Relaxed structures: Nb2IrPd

Films of Nb2IrPd with (110) faces were cut to different thicknesses. Each has the bulk's composition, and bare surfaces. The in-plane lattice was held at the bulk's, and all atoms relaxed.

Nb2IrPd (P4/mmm), relaxed in PBEsol:
{"group": "P4/mmm", "cell": {"a": 2.806, "c": 7.961}, "sites": [["Ir", "1c", 0.5, 0.5, 0], ["Nb", "2g", 0, 0, 0.2419], ["Pd", "1d", 0.5, 0.5, 0.5]]}

Nb2IrPd (P4/mmm), relaxed in r2SCAN+rVV10:
{"group": "P4/mmm", "cell": {"a": 2.816, "c": 7.99}, "sites": [["Ir", "1c", 0.5, 0.5, 0], ["Nb", "2g", 0, 0, 0.2413], ["Pd", "1d", 0.5, 0.5, 0.5]]}

The (110) surface of Nb2IrPd (P4/mmm), 4.0 Å film, relaxed in r2SCAN:
8
Lattice="8.015 0 0 0 3.9952 0 0 0 14.984" pbc="T T F"
Nb 1.844 1.998 6.53
Nb 6.171 1.998 6.53
Ir 0 0 6.602
Pd 4.008 0 6.641
Pd 4.008 1.998 8.343
Ir 0 1.998 8.382
Nb 1.844 0 8.454
Nb 6.171 0 8.454

The (110) surface of Nb2IrPd (P4/mmm), 4.0 Å film, relaxed in PBEsol:
8
Lattice="7.9612 0 0 0 3.968 0 0 0 14.984" pbc="T T F"
Nb 1.853 1.984 6.541
Nb 6.108 1.984 6.541
Ir 0 0 6.607
Pd 3.981 0 6.645
Pd 3.981 1.984 8.339
Nb 1.853 0 8.443
Nb 6.108 0 8.443
Ir 0 1.984 8.377

The (110) surface of Nb2IrPd (P4/mmm), 4.0 Å film, relaxed in r2SCAN+rVV10:
8
Lattice="7.9909 0 0 0 3.9827 0 0 0 14.984" pbc="T T F"
Nb 1.843 1.991 6.525
Nb 6.148 1.991 6.525
Ir 0 0 6.603
Pd 3.995 0 6.64
Pd 3.995 1.991 8.344
Ir 0 1.991 8.381
Nb 1.843 0 8.459
Nb 6.148 0 8.459

The (110) surface of Nb2IrPd (P4/mmm), 6.0 Å film, relaxed in r2SCAN:
12
Lattice="8.015 0 0 0 3.9952 0 0 0 16.9679" pbc="T T F"
Nb 1.732 1.998 6.446
Nb 6.283 1.998 6.446
Pd 4.008 0 6.537
Ir 0 0 6.616
Nb 2.026 0 8.484
Nb 5.989 0 8.484
Ir 0 1.998 8.484
Pd 4.008 1.998 8.484
Ir 0 0 10.352
Pd 4.008 0 10.431
Nb 1.732 1.998 10.522
Nb 6.283 1.998 10.522

The (110) surface of Nb2IrPd (P4/mmm), 6.0 Å film, relaxed in PBEsol:
12
Lattice="7.9612 0 0 0 3.968 0 0 0 16.9679" pbc="T T F"
Nb 1.752 1.984 6.487
Nb 6.209 1.984 6.487
Ir 0 0 6.622
Pd 3.981 0 6.554
Nb 2.014 0 8.484
Nb 5.947 0 8.484
Ir 0 1.984 8.484
Pd 3.981 1.984 8.484
Ir 0 0 10.346
Pd 3.981 0 10.414
Nb 1.752 1.984 10.481
Nb 6.209 1.984 10.481

The (110) surface of Nb2IrPd (P4/mmm), 6.0 Å film, relaxed in r2SCAN+rVV10:
12
Lattice="7.9909 0 0 0 3.9827 0 0 0 16.9679" pbc="T T F"
Nb 1.732 1.991 6.443
Nb 6.259 1.991 6.443
Pd 3.995 0 6.54
Ir 0 0 6.617
Nb 2.02 0 8.484
Nb 5.971 0 8.484
Ir 0 1.991 8.484
Pd 3.995 1.991 8.484
Ir 0 0 10.351
Pd 3.995 0 10.428
Nb 1.732 1.991 10.525
Nb 6.259 1.991 10.525

The (110) surface of Nb2IrPd (P4/mmm), 7.9 Å film, relaxed in r2SCAN:
16
Lattice="8.015 0 0 0 3.9952 0 0 0 18.9519" pbc="T T F"
Pd 4.008 0 6.515
Nb 1.688 1.998 6.474
Nb 6.327 1.998 6.474
Ir 0 0 6.59
Pd 4.008 1.998 8.374
Nb 2.021 0 8.478
Nb 5.994 0 8.478
Ir 0 1.998 8.516
Ir 0 0 10.436
Nb 2.021 1.998 10.474
Nb 5.994 1.998 10.474
Pd 4.008 0 10.578
Ir 0 1.998 12.362
Pd 4.008 1.998 12.437
Nb 1.688 0 12.478
Nb 6.327 0 12.478

The (110) surface of Nb2IrPd (P4/mmm), 7.9 Å film, relaxed in PBEsol:
16
Lattice="7.9612 0 0 0 3.968 0 0 0 18.9519" pbc="T T F"
Pd 3.981 0 6.537
Nb 1.701 1.984 6.501
Nb 6.26 1.984 6.501
Ir 0 0 6.609
Pd 3.981 1.984 8.39
Nb 2.012 0 8.487
Nb 5.949 0 8.487
Ir 0 1.984 8.528
Ir 0 0 10.424
Nb 2.012 1.984 10.465
Nb 5.949 1.984 10.465
Pd 3.981 0 10.562
Ir 0 1.984 12.342
Pd 3.981 1.984 12.415
Nb 1.701 0 12.451
Nb 6.26 0 12.451

The (110) surface of Nb2IrPd (P4/mmm), 7.9 Å film, relaxed in r2SCAN+rVV10:
16
Lattice="7.9909 0 0 0 3.9827 0 0 0 18.9519" pbc="T T F"
Pd 3.995 0 6.525
Nb 1.691 1.991 6.469
Nb 6.3 1.991 6.469
Ir 0 0 6.593
Pd 3.995 1.991 8.386
Nb 2.013 0 8.48
Nb 5.978 0 8.48
Ir 0 1.991 8.518
Ir 0 0 10.434
Nb 2.013 1.991 10.472
Nb 5.978 1.991 10.472
Pd 3.995 0 10.566
Ir 0 1.991 12.359
Pd 3.995 1.991 12.427
Nb 1.691 0 12.483
Nb 6.3 0 12.483
